Relaxed structures: RbLiTa2O6

Hydrostatic pressure was applied to RbLiTa2O6. The atoms and the lattice relaxed at each pressure.

RbLiTa2O6 (R32), at 5 GPa, relaxed in PBEsol (VASP):
{"group": "R32", "cell": {"a": 5.488, "c": 13.743}, "sites": [["Li", "3a", 0, 0, 0], ["O", "9d", 0, 0.5819, 0], ["O", "9e", 0, 0.4778, 0.5], ["Rb", "3b", 0, 0, 0.5], ["Ta", "6c", 0, 0, 0.2512]]}

RbLiTa2O6 (R32), at 10 GPa, relaxed in PBEsol (VASP):
{"group": "R32", "cell": {"a": 5.418, "c": 13.661}, "sites": [["Li", "3a", 0, 0, 0], ["O", "9d", 0, 0.5965, 0], ["O", "9e", 0, 0.4752, 0.5], ["Rb", "3b", 0, 0, 0.5], ["Ta", "6c", 0, 0, 0.2518]]}

RbLiTa2O6 (R32), at 20 GPa, relaxed in PBEsol (VASP):
{"group": "R32", "cell": {"a": 5.314, "c": 13.5}, "sites": [["Li", "3a", 0, 0, 0], ["O", "9d", 0, 0.6145, 0], ["O", "9e", 0, 0.4725, 0.5], ["Rb", "3b", 0, 0, 0.5], ["Ta", "6c", 0, 0, 0.2529]]}
